Relaxed structures: HfNb3O8

The amount of N in HfNb3O8 was varied, by putting it in place of one O atom (site 1 of 4) in cells of 36 and 12 atoms. In each cell the atoms and the lattice relaxed.

N substituting for O (site 1 of 4) in HfNb3O8 (R-3m), 4.17% N, relaxed in PBEsol:
36
Lattice="0.0002 -6.0715 0.0004 -5.2578 -3.0356 0.0007 1.7538 1.0126 -11.5896" pbc="T T T"
O -3.498 -6.073 -10.77
O -1.75 -3.029 -10.77
O -0.006 -0.003 -10.769
O -1.753 -5.052 -9.318
O -3.507 -2.025 -9.324
O 0.006 -2.028 -9.318
Nb -3.503 -6.073 -8.635
Nb -1.753 -3.033 -8.635
Nb -0.001 -0.001 -8.635
O 0.026 -4.063 -7.934
O -3.506 -4.017 -7.933
O -1.775 -1.025 -7.93
O -3.506 -6.001 -6.553
O -1.692 -3.071 -6.553
O -0.057 -0.033 -6.551
Nb 0.03 -4.062 -5.761
Nb -3.503 -4.014 -5.761
Nb -1.777 -1.026 -5.76
O -3.503 -2.022 -5.4
O -1.752 -5.059 -5.129
O 0.001 -2.024 -5.13
O 0.159 -4.14 -3.652
O -3.505 -3.864 -3.652
O -1.912 -1.104 -3.651
Nb -1.754 -5.061 -3.037
Nb -0.002 -2.024 -3.038
Nb -3.506 -2.024 -2.678
O -3.506 -5.953 -2.227
O -1.651 -3.096 -2.228
O -0.101 -0.058 -2.23
N -3.506 -2.024 -0.785
O -1.752 -5.061 -0.73
O -0.001 -2.023 -0.73
Hf -3.506 -6.058 -0.001
Hf -1.741 -3.043 -0.001
Hf -0.012 -0.007 -0.002

N substituting for O (site 1 of 4) in HfNb3O8 (R-3m), 12.5% N, relaxed in PBEsol:
12
Lattice="-1.759 -3.0466 0 3.518 0 0 0 2.0311 11.5014" pbc="T T T"
O 1.759 -1.016 0.844
O 0 0 2.279
Nb 1.759 -1.016 2.898
O 0 -2.031 3.638
O 1.759 -1.016 5.048
Nb 1.759 1.016 5.762
O 0 0 6.374
O 1.759 1.016 7.876
Nb 0 0 8.721
O 1.759 -1.016 9.177
N 0 0 10.681
Hf 1.759 -1.016 11.461
